Ca2CdSe3 (Immm)

Ca2CdSe3 was modelled from Ca2CuO3 (Immm) by replacing Cu by Cd, then replacing O by Se.

The DFT code relaxed the cell in r2SCAN, with the DFT code's soft PAW datasets, plane waves to 500 eV, Gaussian smearing of 0.02 eV. That geometry also served for the hybrid HSE06. A copy was also relaxed with PBEsol and the machine-learned potential SevenNet-l3i5.

Computing times, on virtual CPUs of a shared AMD EPYC server
Method | k-points | One run
r2SCAN | 6×6×6 | 53 s on 1 CPU
PBEsol | 6×6×6 | 30 s on 1 CPU
r2SCAN+D3(BJ)-ATM | 6×6×6 | 24 s on 1 CPU
HSE06 | 3×3×3 | 35 s on 1 CPU
HISS | 3×3×3 | 41 s on 1 CPU
SevenNet-l3i5 | n/a | under 1 s on 1 CPU
One run is the wall time to compute the 6-atom cell from scratch, at fixed geometry with those k-points, plus any analysis of its bands, orbitals and charges, which differs between methods.

A machine-learned potential finds that this structure, once disturbed, distorts and gains at least 190 meV per atom.

Orthorhombic, Immm (No. 71), with a = 3.947 Å, b = 5.064 Å, c = 16.071 Å
Se 2d (0, 1/2, 0), 4i (0, 0, 0.1681)
Ca 4i (0, 0, 0.3478)
Cd 2a (0, 0, 0)

Ca has 7 Se at 2.89 to 3.22 Å; Cd has 4 Se at 2.53 to 2.70 Å.

Property | Method and value
Band gap (eV) | r2SCAN gives 0.77, HSE06 gives 1.15, PBEsol gives 0.35
Formation energy (eV/atom) | r2SCAN gives −1.501, PBEsol gives −1.276, SevenNet-l3i5 gives −1.296
Volume per atom (Å³) | r2SCAN gives 26.77, PBEsol gives 25.89, SevenNet-l3i5 gives 27.14
Bulk modulus (GPa) | PBEsol gives 47
Harmonic-mean electron mass (m_e) | r2SCAN gives 0.299, PBEsol gives 0.238
Shear modulus (GPa) | PBEsol gives 12
Debye temperature from elasticity (K) | PBEsol gives 184
Highest TO phonon at Γ (cm⁻¹) | r2SCAN gives 280, PBEsol gives 279, SevenNet-l3i5 gives 255

In r2SCAN the gap is direct; the valence edge is mainly Se p; the conduction edge is mainly Cd s and Se p. The hybrid HISS in a DFT program disagrees on the band gap, giving 1.45 eV.

At 0 K, r2SCAN finds it unstable, with imaginary vibration at the zone centre (down to 65i cm⁻¹).